Relaxed structures: W2IrPt

In W2IrPt, every Pt atom was replaced by Ni or Ag. Each began in the structure of W2IrPt, and the atoms and the lattice relaxed within its symmetry.

W2IrNi (Pmm2), held on the lattice of W2IrPt, relaxed in PBE (VASP):
{"group": "Pmm2", "cell": {"a": 2.779, "b": 4.491, "c": 4.914}, "sites": [["Ir", "1c", 0.5, 0, 0.3376], ["Ni", "1d", 0.5, 0.5, 0.6768], ["W", "1a", 0, 0, 0.8199], ["W", "1b", 0, 0.5, 0.1658]]}
